Relaxed structures: CsMnO4

In CsMnO4, one Mn atom in 4 was replaced by Fe or Re. All runs used one cell of 24 atoms, in which the atoms and the lattice relaxed.

Fe substituting for Mn in CsMnO4 (Pnma), 1 in 4, spin-polarized, relaxed in HSE06:
24
Lattice="0 5.9657 0 0.0044 0 8.1144 10.1143 0 0.0057" pbc="T T T"
O 3.575 4.474 0.416
Cs 1.905 1.491 1.226
O 6.042 4.474 1.212
O 9.316 3.185 1.533
O 9.316 5.764 1.533
Mn 4.533 4.474 1.67
Mn 9.594 4.474 2.412
O 4.251 3.184 2.547
O 4.251 5.764 2.547
Cs 6.959 1.491 2.805
O 0.987 4.474 2.871
O 8.631 4.474 3.661
O 1.501 1.491 4.449
O 9.107 1.491 5.262
Cs 3.158 4.474 5.315
O 5.874 0.201 5.577
O 5.874 2.782 5.577
Fe 0.52 1.491 5.702
Mn 5.588 1.491 6.453
O 0.804 0.192 6.587
O 0.804 2.79 6.587
O 4.076 1.491 6.902
Cs 8.221 4.474 6.883
O 6.538 1.491 7.711

Fe substituting for Mn in CsMnO4 (Pnma), 1 in 4, spin-polarized, relaxed in PBEsol:
24
Lattice="0 5.6956 0 0.0021 0 7.9311 9.951 0 0.0027" pbc="T T T"
O 3.498 4.272 0.386
Cs 1.886 1.424 1.209
O 6.001 4.272 1.205
O 9.158 2.969 1.424
O 9.158 5.575 1.424
Mn 4.467 4.272 1.657
Mn 9.447 4.272 2.313
O 4.177 2.968 2.545
O 4.177 5.575 2.545
Cs 6.862 1.424 2.75
O 1.03 4.272 2.764
O 8.477 4.272 3.583
O 1.492 1.424 4.358
O 8.919 1.424 5.178
Cs 3.09 4.272 5.175
O 5.774 0.121 5.383
O 5.774 2.727 5.383
Fe 0.51 1.424 5.627
Mn 5.482 1.424 6.271
O 0.799 0.115 6.523
O 0.799 2.733 6.523
O 3.946 1.424 6.718
Cs 8.065 4.272 6.717
O 6.448 1.424 7.544

Fe substituting for Mn in CsMnO4 (Pnma), 1 in 4, spin-polarized, relaxed in r2SCAN:
24
Lattice="0 5.7332 0 0.0122 0 7.9746 10.0302 0 0.0153" pbc="T T T"
O 3.741 4.3 0.355
Cs 1.968 1.433 1.187
O 6.173 4.3 1.348
O 9.286 3.002 1.459
O 9.286 5.598 1.459
Mn 4.614 4.3 1.688
Mn 9.626 4.3 2.326
O 4.267 3.001 2.552
O 4.267 5.598 2.552
O 1.152 4.3 2.664
Cs 6.982 1.433 2.812
O 8.742 4.3 3.651
O 1.287 1.433 4.316
Cs 3.064 4.3 5.183
O 5.787 0.134 5.447
O 8.865 1.433 5.358
O 5.787 2.732 5.447
Fe 0.407 1.433 5.652
Mn 5.431 1.433 6.307
O 0.763 0.126 6.517
O 0.763 2.74 6.517
O 3.868 1.433 6.63
Cs 8.093 4.3 6.8
O 6.288 1.433 7.65

Fe substituting for Mn in CsMnO4 (Pnma), 1 in 4, spin-polarized, relaxed in r2SCAN+rVV10:
24
Lattice="0 5.6032 0 0.0119 0 7.8323 9.9173 0 0.0149" pbc="T T T"
O 3.792 4.202 0.313
Cs 1.99 1.401 1.145
O 9.207 2.906 1.408
O 6.19 4.202 1.394
O 9.207 5.498 1.408
Mn 4.619 4.202 1.675
Mn 9.574 4.202 2.265
O 4.245 2.906 2.528
O 1.226 4.202 2.546
O 4.245 5.499 2.528
Cs 6.947 1.401 2.783
O 8.735 4.202 3.619
O 1.171 1.401 4.198
Cs 2.988 4.202 5.071
O 5.698 0.104 5.331
O 8.676 1.401 5.344
O 5.698 2.698 5.331
Fe 0.345 1.401 5.568
Mn 5.313 1.401 6.179
O 0.732 0.095 6.42
O 3.737 1.401 6.439
O 0.732 2.706 6.42
Cs 7.962 4.202 6.699
O 6.119 1.401 7.553

Re substituting for Mn in CsMnO4 (Pnma), 1 in 4, relaxed in HSE06:
24
Lattice="0 6.0926 0 -0.0209 0 8.1543 10.1723 0 -0.0254" pbc="T T T"
O 3.727 4.569 0.37
Cs 1.957 1.523 1.282
O 6.153 4.569 1.274
O 9.362 3.278 1.542
O 9.362 5.861 1.542
Mn 4.623 4.569 1.665
Mn 9.689 4.569 2.4
O 4.305 3.279 2.529
O 4.305 5.86 2.529
Cs 6.985 1.523 2.807
O 1.049 4.569 2.807
O 8.808 4.569 3.708
O 1.496 1.523 4.33
O 8.985 1.523 5.211
Cs 3.201 4.569 5.306
O 5.835 0.232 5.6
O 5.835 2.815 5.6
Re 0.465 1.523 5.703
Mn 5.526 1.523 6.464
O 0.78 0.125 6.654
O 0.78 2.922 6.654
O 3.999 1.523 6.868
Cs 8.153 4.569 6.948
O 6.436 1.523 7.751

Re substituting for Mn in CsMnO4 (Pnma), 1 in 4, relaxed in PBEsol:
24
Lattice="0 5.8387 0 -0.0278 0 7.9697 9.9948 0 -0.034" pbc="T T T"
O 3.793 4.379 0.292
Cs 1.954 1.46 1.211
O 6.187 4.379 1.378
O 9.213 3.073 1.466
O 9.213 5.685 1.466
Mn 4.61 4.379 1.662
Mn 9.625 4.379 2.302
O 4.234 3.074 2.516
O 4.234 5.684 2.516
O 1.215 4.379 2.564
Cs 6.886 1.46 2.761
O 8.866 4.379 3.709
O 1.311 1.46 4.167
Cs 3.088 4.379 5.138
O 8.662 1.46 5.246
O 5.707 0.154 5.408
O 5.707 2.766 5.408
Re 0.368 1.46 5.62
Mn 5.34 1.46 6.264
O 0.75 0.054 6.56
O 3.767 1.46 6.568
O 0.75 2.866 6.56
Cs 7.947 4.379 6.825
O 6.179 1.46 7.623

Re substituting for Mn in CsMnO4 (Pnma), 1 in 4, relaxed in r2SCAN:
24
Lattice="0 5.849 0 -0.0278 0 7.9838 10.0984 0 -0.0337" pbc="T T T"
O 3.957 4.387 0.269
Cs 2.016 1.462 1.182
O 9.347 3.087 1.504
O 6.298 4.387 1.451
O 9.347 5.687 1.504
Mn 4.714 4.387 1.668
Mn 9.806 4.387 2.311
O 4.306 3.087 2.503
O 1.299 4.387 2.473
O 4.306 5.687 2.503
Cs 6.989 1.462 2.777
O 9.138 4.387 3.76
O 1.19 1.462 4.151
Cs 3.058 4.387 5.124
O 8.693 1.462 5.331
O 5.724 0.162 5.425
O 5.724 2.763 5.425
Re 0.304 1.462 5.634
Mn 5.331 1.462 6.265
O 3.752 1.462 6.513
O 0.721 0.063 6.559
O 0.721 2.862 6.559
Cs 7.985 4.387 6.858
O 6.119 1.462 7.649

Re substituting for Mn in CsMnO4 (Pnma), 1 in 4, relaxed in r2SCAN+rVV10:
24
Lattice="0 5.7143 0 -0.0178 0 7.836 9.9762 0 -0.021" pbc="T T T"
O 3.998 4.286 0.233
Cs 2.037 1.429 1.14
O 9.257 2.987 1.46
O 6.298 4.286 1.502
O 9.257 5.584 1.46
Mn 4.707 4.286 1.658
Mn 9.728 4.286 2.261
O 1.346 4.286 2.377
O 4.274 2.988 2.481
O 4.274 5.584 2.481
Cs 6.947 1.429 2.749
O 9.085 4.286 3.723
O 1.117 1.429 4.048
Cs 2.988 4.286 5.012
O 5.644 0.13 5.308
O 8.527 1.429 5.318
O 5.644 2.727 5.308
Re 0.269 1.429 5.554
Mn 5.226 1.429 6.136
O 3.638 1.429 6.327
O 0.708 0.032 6.471
O 0.708 2.825 6.471
Cs 7.856 4.286 6.753
O 5.968 1.429 7.547
